Relaxed structures: AlSb

Shear strain was applied to AlSb between [11-20] and [0001]. The strain is the decrease of the right angle between them, in hundredths of a radian. Only the atoms relaxed in the strained cells.

AlSb (P63mc), +1.5% shear strain between [11-20] and [0001], relaxed in PBE (VASP):
{"group": "Cc", "cell": {"a": 4.395, "b": 7.612, "c": 7.232, "beta": 90.86}, "sites": [["Al", "4a", 0.499, 0.1667, 0.4971], ["Sb", "4a", 0.001, 0.3334, 0.6229]]}

AlSb (P63mc), +3% shear strain between [11-20] and [0001], relaxed in PBE (VASP):
{"group": "Cc", "cell": {"a": 4.395, "b": 7.612, "c": 7.233, "beta": 91.72}, "sites": [["Al", "4a", 0.498, 0.1669, 0.4971], ["Sb", "4a", 0.002, 0.3336, 0.6229]]}

AlSb (P63mc), +4.5% shear strain between [11-20] and [0001], relaxed in PBE (VASP):
{"group": "Cc", "cell": {"a": 4.396, "b": 7.612, "c": 7.234, "beta": 92.58}, "sites": [["Al", "4a", 0.497, 0.1671, 0.497], ["Sb", "4a", 0.003, 0.3339, 0.623]]}
